Triclinic Cs3KGaI5 from first principles

Cs3KGaI5 was built from Rb4GaI5 (I4) by replacing Rb by K, then replacing 75% of the K by Cs in an ordered pattern.

How was it computed?
The geometry is from PBEsol (420 eV cutoff). Single-point runs followed with the hybrid HSE06. Values from the machine-learned potential PET-MAD-S 1.6 follow a separate relaxation.

Computing times, on virtual CPUs of a shared Intel Xeon server
Method | k-points | One run
PBEsol | 4×4×4 | 2.6 min on 1 CPU
r2SCAN | 4×4×4 | 2.8 min on 2 CPUs
HSE06 | 3×3×3 | 3.9 min on 2 CPUs
PET-MAD-S 1.6 | n/a | under 1 s on 1 CPU
One run is the wall time to compute the 10-atom cell from scratch, at fixed geometry with those k-points, plus any analysis of its bands, orbitals and charges, which differs between methods.

Spin-orbit coupling is left out of the properties listed below, though the crystal holds I. The formation energy's elemental references include the I2 molecule.

Where are the atoms?
Triclinic, P1 (No. 1), with a = 7.467 Å, b = 8.821 Å, c = 8.911 Å, α = 80.3°, β = 66.3°, γ = 65.9°
Ga (0.491, 0.000, 0.994)
Cs (0.698, 0.384, 0.202), (0.895, 0.799, 0.392), (0.090, 0.214, 0.601)
K (0.300, 0.607, 0.797)
I (0.104, 0.984, 0.987), (0.217, 0.379, 0.167), (0.392, 0.800, 0.397), (0.778, 0.636, 0.818), (0.576, 0.198, 0.646)

What does the calculation predict?
Property | PBEsol | HSE06 | PET-MAD-S 1.6
Band gap (eV) | 3.19 | 3.96 | n/a
Formation energy (eV/atom) | −1.410 | n/a | −1.564
Volume per atom (Å³) | 49.06 | n/a | 52.16
Bulk modulus (GPa) | 10 | n/a | 8
Long-wavelength refractive index | 1.83 | n/a | n/a
Shear modulus (GPa) | 5 | n/a | 4

In PBEsol the gap is nearly direct; the valence edge is mainly I p and Ga s; the conduction edge is mainly Ga p.

What is known of its stability?
At 0 K, PBEsol finds a vibration that is very soft or unstable, though r2SCAN in a DFT program finds no imaginary vibration at the zone centre. Its PBEsol energy of mixing from K4GaI5 and Cs4GaI5 in the I4 structure is +7 meV/atom.